Relaxed structures: WN

In WN, every N atom was replaced by C, P or As. Each began in the structure of WN, and the atoms and the lattice relaxed within its symmetry.

WC (P63mc), relaxed in r2SCAN (VASP):
{"group": "P6_3mc", "cell": {"a": 3.122, "c": 5.966}, "sites": [["C", "2b", "1/3", "2/3", 0.4783], ["W", "2b", "1/3", "2/3", 0.1467]]}

WC (P63mc), relaxed in PBE (CP2K):
{"group": "P6_3mc", "cell": {"a": 3.118, "c": 5.989}, "sites": [["C", "2b", "1/3", "2/3", 0.4778], ["W", "2b", "1/3", "2/3", 0.1472]]}

WP (P63mc), relaxed in r2SCAN (VASP):
{"group": "P6_3mc", "cell": {"a": 3.059, "c": 8.083}, "sites": [["P", "2b", "1/3", "2/3", 0.4637], ["W", "2b", "1/3", "2/3", 0.1613]]}

WAs (P63mc), relaxed in r2SCAN (VASP):
{"group": "P6_3mc", "cell": {"a": 3.05, "c": 8.682}, "sites": [["As", "2b", "1/3", "2/3", 0.459], ["W", "2b", "1/3", "2/3", 0.166]]}

WAs (P63mc), relaxed in PBE (CP2K):
{"group": "P6_3mc", "cell": {"a": 3.013, "c": 8.901}, "sites": [["As", "2b", "1/3", "2/3", 0.457], ["W", "2b", "1/3", "2/3", 0.168]]}

WC (P63mc), held on the lattice of WN, relaxed in r2SCAN (VASP):
{"group": "P6_3mc", "cell": {"a": 2.904, "c": 6.441}, "sites": [["C", "2b", "1/3", "2/3", 0.4684], ["W", "2b", "1/3", "2/3", 0.1566]]}

WC (P63mc), held on the lattice of WN, relaxed in PBE (CP2K):
{"group": "P6_3mc", "cell": {"a": 2.911, "c": 6.422}, "sites": [["C", "2b", "1/3", "2/3", 0.4685], ["W", "2b", "1/3", "2/3", 0.1565]]}
